Relaxed structures: Zn2Si2P3As

In Zn2Si2P3As, a fraction x of the Zn atoms was replaced by Cd. Every composition used one cell of 8 atoms with 2 of these sites, and the atoms and the lattice relaxed.

Zn2Si2P3As (C2), relaxed in vdW-DF3-opt2 (Quantum ESPRESSO):
{"group": "C2", "cell": {"a": 11.896, "b": 5.426, "c": 5.444, "beta": 116.9}, "sites": [["As", "2a", 0, 0.2667, 0], ["P", "2b", 0, 0.7457, 0.5], ["P", "4c", 0.2498, 0.7596, 0.2648], ["Si", "4c", 0.1267, 0.5133, 0.3818], ["Zn", "4c", 0.1286, 0.0003, 0.8703]]}

Zn2Si2P3As (C2), relaxed in LDA (VASP):
{"group": "C2", "cell": {"a": 11.782, "b": 5.364, "c": 5.381, "beta": 116.85}, "sites": [["As", "2a", 0, 0.2653, 0], ["P", "2b", 0, 0.7467, 0.5], ["P", "4c", 0.2499, 0.7597, 0.2641], ["Si", "4c", 0.1269, 0.5139, 0.3824], ["Zn", "4c", 0.1289, 0.9998, 0.8702]]}

ZnCdSi2P3As (P1), relaxed in PBEsol (our DFT code):
8
Lattice="5.9688 -2.758 -0.0385 5.9765 2.7747 -0.0407 -2.5199 -0.0054 4.959" pbc="T T T"
As 5.893 -1.207 -0.009
Zn 10.075 0.011 0.576
P 2.323 -1.386 1.395
Si 6.527 0.083 1.844
P 4.69 1.283 2.357
Si 2.901 0.076 3.036
P 7.195 -1.252 3.539
Cd -0.647 -0.003 4.303

ZnCdSi2P3As (P1), relaxed in vdW-DF3-opt2 (Quantum ESPRESSO):
8
Lattice="6.0007 -2.7746 -0.0394 6.0082 2.7911 -0.0414 -2.5338 -0.0052 4.9863" pbc="T T T"
As 5.925 -1.212 -0.008
Zn 10.137 0.015 0.576
P 2.337 -1.398 1.4
Si 6.561 0.081 1.853
P 4.715 1.291 2.366
Si 2.916 0.075 3.053
P 7.231 -1.26 3.561
Cd -0.658 -0.001 4.329

ZnCdSi2P3As (P1), relaxed in LDA (VASP):
8
Lattice="5.9452 -2.7386 -0.0281 5.9526 2.7547 -0.0302 -2.5014 -0.0053 4.9218" pbc="T T T"
As 5.868 -1.206 0.003
Zn 10.039 0.01 0.588
P 2.322 -1.379 1.382
Si 6.504 0.083 1.845
P 4.676 1.282 2.347
Si 2.895 0.076 3.019
P 7.169 -1.243 3.536
Cd -0.64 -0.001 4.275

ZnCdSi2P3As (P1), relaxed in HSE06 (our DFT code):
8
Lattice="5.9811 -2.7833 -0.0589 5.9879 2.7981 -0.0602 -2.5412 -0.0043 5.0041" pbc="T T T"
As 5.911 -1.19 -0.031
Zn 10.101 0.012 0.545
P 2.309 -1.394 1.417
Si 6.534 0.081 1.837
P 4.693 1.268 2.366
Si 2.895 0.076 3.047
P 7.204 -1.272 3.517
Cd -0.67 -0.001 4.34

Cd2Si2P3As (C2), relaxed in vdW-DF3-opt2 (Quantum ESPRESSO):
{"group": "C2", "cell": {"a": 12.065, "b": 5.722, "c": 5.762, "beta": 117.98}, "sites": [["As", "2a", 0, 0.295, 0], ["Cd", "4c", 0.1287, 0.0004, 0.8708], ["P", "2b", 0, 0.7166, 0.5], ["P", "4c", 0.2495, 0.7607, 0.2935], ["Si", "4c", 0.1269, 0.5125, 0.3817]]}

Cd2Si2P3As (C2), relaxed in LDA (VASP):
{"group": "C2", "cell": {"a": 11.968, "b": 5.637, "c": 5.676, "beta": 117.78}, "sites": [["As", "2a", 0, 0.2928, 0], ["Cd", "4c", 0.1291, 0, 0.8707], ["P", "2b", 0, 0.7184, 0.5], ["P", "4c", 0.2495, 0.7607, 0.2919], ["Si", "4c", 0.1271, 0.513, 0.3823]]}
